Relaxed structures: BaPbSn2F8

Biaxial strain was applied to a sheet of BaPbSn2F8 in its plane. Positive strain is tensile. Only the atoms relaxed in the strained cells.

A sheet of BaPbSn2F8, relaxed in PBE (GPAW):
12
Lattice="7.7355 0 0 0 4.3819 0 0 0 19.4746" pbc="T T F"
Sn 6.919 2.191 6.459
F 6.986 0 7.082
F 5.113 2.191 7.423
F 0.183 2.191 8.326
F 2.404 0 9.37
Pb 0 0 9.737
Ba 3.868 2.191 9.737
F 5.332 0 10.104
F 7.553 2.191 11.149
F 2.623 2.191 12.051
F 0.75 0 12.392
Sn 0.817 2.191 13.016

A sheet of BaPbSn2F8, -1.5% biaxial strain in its plane, relaxed in PBE (GPAW):
12
Lattice="7.6175 0 0 0 4.3173 0 0 0 19.4746" pbc="T T F"
Sn 6.776 2.159 6.425
F 6.814 0 7.082
F 4.964 2.159 7.373
F 0.156 2.159 8.303
F 2.371 0 9.335
Pb 0 0 9.737
Ba 3.809 2.159 9.737
F 5.246 0 10.139
F 7.461 2.159 11.171
F 2.653 2.159 12.102
F 0.804 0 12.392
Sn 0.841 2.159 13.05

A sheet of BaPbSn2F8, +1.5% biaxial strain in its plane, relaxed in PBE (GPAW):
12
Lattice="7.8495 0 0 0 4.4488 0 0 0 19.4746" pbc="T T F"
Sn 7.036 2.224 6.492
F 7.123 0 7.088
F 5.231 2.224 7.459
F 0.188 2.224 8.347
F 2.434 0 9.392
Pb 0 0 9.737
Ba 3.925 2.224 9.737
F 5.416 0 10.083
F 7.662 2.224 11.127
F 2.619 2.224 12.015
F 0.726 0 12.387
Sn 0.814 2.224 12.983

A sheet of BaPbSn2F8, +3% biaxial strain in its plane, relaxed in PBE (GPAW):
12
Lattice="7.9655 0 0 0 4.5146 0 0 0 19.4746" pbc="T T F"
Sn 7.139 2.257 6.521
F 7.244 0 7.096
F 5.331 2.257 7.486
F 0.178 2.257 8.366
F 2.462 0 9.408
Pb 0 0 9.737
Ba 3.983 2.257 9.737
F 5.503 0 10.067
F 7.787 2.257 11.109
F 2.634 2.257 11.988
F 0.722 0 12.378
Sn 0.826 2.257 12.953
